Relaxed structures: MnFeSi

One point defect at a time was put into MnFeSi: Si-on-Mn antisite (14-fold site); Fe vacancy (next to 2 Mn and 6 Si); Si-on-Fe antisite (next to 2 Mn and 6 Si). The perfect cell has 36 atoms. Its lattice was held, and the atoms relaxed.

MnFeSi (P3m1), spin-polarized, not the ground state, relaxed in r2SCAN (doubtful):
{"group": "P3m1", "cell": {"a": 3.912, "c": 4.824}, "sites": [["Fe", "1a", 0, 0, 0.497], ["Fe", "1c", "2/3", "1/3", 0.8201], ["Mn", "1a", 0, 0, 0.9973], ["Mn", "1b", "1/3", "2/3", 0.1631], ["Si", "1b", "1/3", "2/3", 0.6684], ["Si", "1c", "2/3", "1/3", 0.3251]]}

MnFeSi (P3m1), spin-polarized, not the ground state, relaxed in PBEsol:
{"group": "P3m1", "cell": {"a": 3.888, "c": 4.785}, "sites": [["Fe", "1a", 0, 0, 0.5015], ["Fe", "1c", "2/3", "1/3", 0.1793], ["Mn", "1a", 0, 0, 0.999], ["Mn", "1b", "1/3", "2/3", 0.8387], ["Si", "1b", "1/3", "2/3", 0.3307], ["Si", "1c", "2/3", "1/3", 0.6799]]}

MnFeSi (P3m1), spin-polarized, not the ground state, relaxed in r2SCAN+rVV10 (doubtful):
{"group": "P3m1", "cell": {"a": 3.901, "c": 4.803}, "sites": [["Fe", "1a", 0, 0, 0.4973], ["Fe", "1c", "2/3", "1/3", 0.8205], ["Mn", "1a", 0, 0, 0.9979], ["Mn", "1b", "1/3", "2/3", 0.1625], ["Si", "1b", "1/3", "2/3", 0.6679], ["Si", "1c", "2/3", "1/3", 0.3248]]}

A neutral Si-on-Mn antisite (14-fold site) in MnFeSi (P3m1), 36-atom cell, spin-polarized, not the ground state, relaxed in r2SCAN (doubtful):
{"group": "P31m", "cell": {"a": 6.776, "c": 9.648}, "sites": [["Fe", "1a", 0, 0, 0.2443], ["Fe", "1a", 0, 0, 0.7488], ["Fe", "2b", "1/3", "2/3", 0.2487], ["Fe", "2b", "1/3", "2/3", 0.7489], ["Fe", "3c", 0, 0.6663, 0.4098], ["Fe", "3c", 0, 0.6753, 0.9116], ["Mn", "1a", 0, 0, 0.4981], ["Mn", "2b", "1/3", "2/3", 0.4991], ["Mn", "2b", "1/3", "2/3", 0.9985], ["Mn", "3c", 0, 0.3325, 0.0813], ["Mn", "3c", 0, 0.3335, 0.5814], ["Si", "1a", 0, 0, 0.9992], ["Si", "3c", 0, 0.3317, 0.3321], ["Si", "3c", 0, 0.3392, 0.8354], ["Si", "3c", 0, 0.662, 0.1628], ["Si", "3c", 0, 0.6677, 0.6631]]}

A neutral Si-on-Mn antisite (14-fold site) in MnFeSi (P3m1), 36-atom cell, spin-polarized, not the ground state, relaxed in PBEsol:
{"group": "P31m", "cell": {"a": 6.735, "c": 9.571}, "sites": [["Fe", "1a", 0, 0, 0.2462], ["Fe", "1a", 0, 0, 0.7494], ["Fe", "2b", "1/3", "2/3", 0.25], ["Fe", "2b", "1/3", "2/3", 0.7493], ["Fe", "3c", 0, 0.6662, 0.4104], ["Fe", "3c", 0, 0.6727, 0.9112], ["Mn", "1a", 0, 0, 0.4993], ["Mn", "2b", "1/3", "2/3", 0.0002], ["Mn", "2b", "1/3", "2/3", 0.5004], ["Mn", "3c", 0, 0.3319, 0.0813], ["Mn", "3c", 0, 0.3339, 0.5808], ["Si", "1a", 0, 0, 0.9983], ["Si", "3c", 0, 0.3317, 0.3339], ["Si", "3c", 0, 0.3393, 0.8346], ["Si", "3c", 0, 0.6619, 0.1607], ["Si", "3c", 0, 0.6681, 0.6604]]}

A neutral Si-on-Mn antisite (14-fold site) in MnFeSi (P3m1), 36-atom cell, spin-polarized, not the ground state, relaxed in r2SCAN+rVV10 (doubtful):
{"group": "P31m", "cell": {"a": 6.756, "c": 9.606}, "sites": [["Fe", "1a", 0, 0, 0.245], ["Fe", "1a", 0, 0, 0.7491], ["Fe", "2b", "1/3", "2/3", 0.249], ["Fe", "2b", "1/3", "2/3", 0.749], ["Fe", "3c", 0, 0.6663, 0.4101], ["Fe", "3c", 0, 0.6743, 0.9117], ["Mn", "1a", 0, 0, 0.4983], ["Mn", "2b", "1/3", "2/3", 0.4992], ["Mn", "2b", "1/3", "2/3", 0.9987], ["Mn", "3c", 0, 0.3325, 0.0812], ["Mn", "3c", 0, 0.3336, 0.5811], ["Si", "1a", 0, 0, 0.9989], ["Si", "3c", 0, 0.3318, 0.3321], ["Si", "3c", 0, 0.3386, 0.8349], ["Si", "3c", 0, 0.6624, 0.1625], ["Si", "3c", 0, 0.6677, 0.6629]]}

A neutral Fe vacancy (next to 2 Mn and 6 Si) in MnFeSi (P3m1), 36-atom cell, spin-polarized, not the ground state, relaxed in r2SCAN (doubtful):
{"group": "P31m", "cell": {"a": 6.776, "c": 9.648}, "sites": [["Fe", "1a", 0, 0, 0.7445], ["Fe", "2b", "1/3", "2/3", 0.2482], ["Fe", "2b", "1/3", "2/3", 0.7475], ["Fe", "3c", 0, 0.6585, 0.4115], ["Fe", "3c", 0, 0.6719, 0.9087], ["Mn", "1a", 0, 0, 0.0172], ["Mn", "1a", 0, 0, 0.4802], ["Mn", "2b", "1/3", "2/3", 0.4973], ["Mn", "2b", "1/3", "2/3", 0.9974], ["Mn", "3c", 0, 0.3272, 0.5822], ["Mn", "3c", 0, 0.3384, 0.0814], ["Si", "3c", 0, 0.3228, 0.3311], ["Si", "3c", 0, 0.3376, 0.8363], ["Si", "3c", 0, 0.6609, 0.6634], ["Si", "3c", 0, 0.6721, 0.1657]]}

A neutral Fe vacancy (next to 2 Mn and 6 Si) in MnFeSi (P3m1), 36-atom cell, spin-polarized, not the ground state, relaxed in PBEsol:
{"group": "P31m", "cell": {"a": 6.735, "c": 9.571}, "sites": [["Fe", "1a", 0, 0, 0.7504], ["Fe", "2b", "1/3", "2/3", 0.2475], ["Fe", "2b", "1/3", "2/3", 0.7485], ["Fe", "3c", 0, 0.6611, 0.4114], ["Fe", "3c", 0, 0.6668, 0.91], ["Mn", "1a", 0, 0, 0.0211], ["Mn", "1a", 0, 0, 0.492], ["Mn", "2b", "1/3", "2/3", 0.4996], ["Mn", "2b", "1/3", "2/3", 0.9993], ["Mn", "3c", 0, 0.3312, 0.5806], ["Mn", "3c", 0, 0.3327, 0.0782], ["Si", "3c", 0, 0.3229, 0.3335], ["Si", "3c", 0, 0.3333, 0.8327], ["Si", "3c", 0, 0.6658, 0.6607], ["Si", "3c", 0, 0.6722, 0.1628]]}

A neutral Fe vacancy (next to 2 Mn and 6 Si) in MnFeSi (P3m1), 36-atom cell, spin-polarized, not the ground state, relaxed in r2SCAN+rVV10 (doubtful):
{"group": "P31m", "cell": {"a": 6.756, "c": 9.606}, "sites": [["Fe", "1a", 0, 0, 0.7648], ["Fe", "2b", "1/3", "2/3", 0.248], ["Fe", "2b", "1/3", "2/3", 0.7462], ["Fe", "3c", 0, 0.6584, 0.4104], ["Fe", "3c", 0, 0.6859, 0.9053], ["Mn", "1a", 0, 0, 0.0355], ["Mn", "1a", 0, 0, 0.4856], ["Mn", "2b", "1/3", "2/3", 0.497], ["Mn", "2b", "1/3", "2/3", 0.995], ["Mn", "3c", 0, 0.3277, 0.5815], ["Mn", "3c", 0, 0.3403, 0.0809], ["Si", "3c", 0, 0.3229, 0.334], ["Si", "3c", 0, 0.3519, 0.8326], ["Si", "3c", 0, 0.6605, 0.6551], ["Si", "3c", 0, 0.6704, 0.1686]]}

A neutral Si-on-Fe antisite (next to 2 Mn and 6 Si) in MnFeSi (P3m1), 36-atom cell, spin-polarized, not the ground state, relaxed in r2SCAN (doubtful):
{"group": "P31m", "cell": {"a": 6.776, "c": 9.648}, "sites": [["Fe", "1a", 0, 0, 0.7483], ["Fe", "2b", "1/3", "2/3", 0.2487], ["Fe", "2b", "1/3", "2/3", 0.7499], ["Fe", "3c", 0, 0.6648, 0.9101], ["Fe", "3c", 0, 0.6732, 0.408], ["Mn", "1a", 0, 0, 0.494], ["Mn", "1a", 0, 0, 0.9969], ["Mn", "2b", "1/3", "2/3", 0.499], ["Mn", "2b", "1/3", "2/3", 0.9976], ["Mn", "3c", 0, 0.3227, 0.0842], ["Mn", "3c", 0, 0.3327, 0.5827], ["Si", "1a", 0, 0, 0.2462], ["Si", "3c", 0, 0.333, 0.8341], ["Si", "3c", 0, 0.347, 0.3391], ["Si", "3c", 0, 0.649, 0.1577], ["Si", "3c", 0, 0.6655, 0.6629]]}

A neutral Si-on-Fe antisite (next to 2 Mn and 6 Si) in MnFeSi (P3m1), 36-atom cell, spin-polarized, not the ground state, relaxed in PBEsol:
{"group": "P31m", "cell": {"a": 6.735, "c": 9.571}, "sites": [["Fe", "1a", 0, 0, 0.7495], ["Fe", "2b", "1/3", "2/3", 0.2492], ["Fe", "2b", "1/3", "2/3", 0.75], ["Fe", "3c", 0, 0.6641, 0.9103], ["Fe", "3c", 0, 0.6738, 0.4082], ["Mn", "1a", 0, 0, 0.0012], ["Mn", "1a", 0, 0, 0.4972], ["Mn", "2b", "1/3", "2/3", 0.501], ["Mn", "2b", "1/3", "2/3", 0.9985], ["Mn", "3c", 0, 0.3239, 0.0835], ["Mn", "3c", 0, 0.3335, 0.5817], ["Si", "1a", 0, 0, 0.2483], ["Si", "3c", 0, 0.3323, 0.8347], ["Si", "3c", 0, 0.3477, 0.3392], ["Si", "3c", 0, 0.6507, 0.1554], ["Si", "3c", 0, 0.6663, 0.66]]}

A neutral Si-on-Fe antisite (next to 2 Mn and 6 Si) in MnFeSi (P3m1), 36-atom cell, spin-polarized, not the ground state, relaxed in r2SCAN+rVV10 (doubtful):
{"group": "P31m", "cell": {"a": 6.756, "c": 9.606}, "sites": [["Fe", "1a", 0, 0, 0.7485], ["Fe", "2b", "1/3", "2/3", 0.2489], ["Fe", "2b", "1/3", "2/3", 0.7501], ["Fe", "3c", 0, 0.6647, 0.9104], ["Fe", "3c", 0, 0.6729, 0.4083], ["Mn", "1a", 0, 0, 0.4941], ["Mn", "1a", 0, 0, 0.9971], ["Mn", "2b", "1/3", "2/3", 0.4993], ["Mn", "2b", "1/3", "2/3", 0.9978], ["Mn", "3c", 0, 0.323, 0.0841], ["Mn", "3c", 0, 0.3328, 0.5826], ["Si", "1a", 0, 0, 0.246], ["Si", "3c", 0, 0.3329, 0.8339], ["Si", "3c", 0, 0.3467, 0.3388], ["Si", "3c", 0, 0.6495, 0.1577], ["Si", "3c", 0, 0.6657, 0.6626]]}
